Relaxed structures: Au3InSbBi

Films of Au3InSbBi with (010) faces were cut to different thicknesses. Each has the bulk's composition, and bare surfaces. Indices refer to the conventional cell of the ordered crystal (P21/m). The in-plane lattice was held at the bulk's, and all atoms relaxed.

The (010) surface of Au3InSbBi (P21/m), 4.1 Å film, relaxed in PBEsol:
12
Lattice="8.8568 0.0043 0 -0.2196 7.3848 0 0 0 15.0443" pbc="T T F"
Sb 2.269 5.434 5.816
In 5.093 0.331 5.864
Au 2.204 0.588 6.919
Bi 7.024 4.037 7.047
Au 4.441 5.089 7.312
Au 0.108 6.026 7.312
Au 8.529 1.363 7.733
Au 4.197 2.3 7.732
Bi 1.613 3.352 7.997
Au 6.433 6.801 8.126
Sb 6.368 1.955 9.228
In 3.545 7.058 9.18

The (010) surface of Au3InSbBi (P21/m), 6.1 Å film, relaxed in PBEsol:
18
Lattice="8.8568 0.0043 0 -0.2196 7.3848 0 0 0 17.0886" pbc="T T F"
Sb 1.435 5.392 5.98
In 4.582 1.42 6.24
Au 2.017 0.577 6.59
Au 3.828 4.315 6.666
Au 8.247 0.172 7.013
Bi 6.634 5.122 6.964
Au 5.817 0.039 8.544
Sb 8.042 2.362 8.544
Bi 2.22 2.604 8.544
Au 5.336 2.848 8.544
Au 0.426 5.113 8.544
In 3.091 6.37 8.544
Au 8.247 0.172 10.076
Bi 6.634 5.122 10.124
Au 3.828 4.315 10.423
Au 2.017 0.577 10.499
In 4.582 1.42 10.848
Sb 1.435 5.392 11.108

The (010) surface of Au3InSbBi (P21/m), 8.2 Å film, relaxed in PBEsol:
24
Lattice="8.8568 0.0043 0 -0.2196 7.3848 0 0 0 19.1329" pbc="T T F"
Bi 6.41 6.208 6.216
In 4.57 1.113 6.438
Sb 0.816 5.702 6.478
Au 3.592 5.732 6.864
Sb 8.218 2.828 7.325
Au 5.565 3.588 7.397
Au 2.046 0.508 7.63
Bi 2.704 3.205 8.039
Au 8.178 0.179 8.281
Au 5.586 6.078 8.947
Au 0.164 4.966 9.042
In 5.794 1.466 9.386
In 2.843 5.923 9.747
Au 8.473 2.423 10.091
Au 3.051 1.311 10.186
Au 0.459 7.21 10.852
Bi 5.933 4.184 11.094
Au 6.591 6.881 11.503
Au 3.072 3.801 11.736
Sb 0.419 4.561 11.808
Au 5.045 1.657 12.269
Sb 7.821 1.688 12.655
In 4.067 6.276 12.695
Bi 2.227 1.181 12.917
